Relaxed structures: ZrTaCr2C4

In ZrTaCr2C4, every Zr atom was replaced by Ti, Nb or Hf. Each began in the structure of ZrTaCr2C4, and the atoms and the lattice relaxed within its symmetry.

ZrTaCr2C4 (R-3m), spin-polarized, unstable to distortion according to a learned potential, relaxed in r2SCAN (VASP) (doubtful):
{"group": "R-3m", "cell": {"a": 3.151, "c": 29.546}, "sites": [["C", "6c", 0, 0, 0.1246], ["C", "6c", 0, 0, 0.3806], ["Cr", "6c", 0, 0, 0.2489], ["Ta", "3b", 0, 0, 0.5], ["Zr", "3a", 0, 0, 0]]}

TiTaCr2C4 (R-3m), relaxed in r2SCAN (VASP) (doubtful: a missing or small moment may come from starting with too little spin, or none):
{"group": "R-3m", "cell": {"a": 3.016, "c": 29.0}, "sites": [["C", "6c", 0, 0, 0.1217], ["C", "6c", 0, 0, 0.3764], ["Cr", "6c", 0, 0, 0.2505], ["Ta", "3b", 0, 0, 0.5], ["Ti", "3a", 0, 0, 0]]}

HfTaCr2C4 (R-3m), spin-polarized, unstable to distortion according to a learned potential, relaxed in r2SCAN (VASP) (doubtful):
{"group": "R-3m", "cell": {"a": 3.137, "c": 29.446}, "sites": [["C", "6c", 0, 0, 0.1242], ["C", "6c", 0, 0, 0.3794], ["Cr", "6c", 0, 0, 0.2493], ["Hf", "3a", 0, 0, 0], ["Ta", "3b", 0, 0, 0.5]]}

TiTaCr2C4 (R-3m), held on the lattice of ZrTaCr2C4, spin-polarized, relaxed in PBEsol (VASP):
{"group": "R-3m", "cell": {"a": 3.1, "c": 29.095}, "sites": [["C", "6c", 0, 0, 0.122], ["C", "6c", 0, 0, 0.3768], ["Cr", "6c", 0, 0, 0.2511], ["Ta", "3b", 0, 0, 0.5], ["Ti", "3a", 0, 0, 0]]}

TiTaCr2C4 (R-3m), held on the lattice of ZrTaCr2C4, spin-polarized, relaxed in r2SCAN (VASP) (doubtful):
{"group": "R-3m", "cell": {"a": 3.152, "c": 29.544}, "sites": [["C", "6c", 0, 0, 0.1237], ["C", "6c", 0, 0, 0.376], ["Cr", "6c", 0, 0, 0.2517], ["Ta", "3b", 0, 0, 0.5], ["Ti", "3a", 0, 0, 0]]}
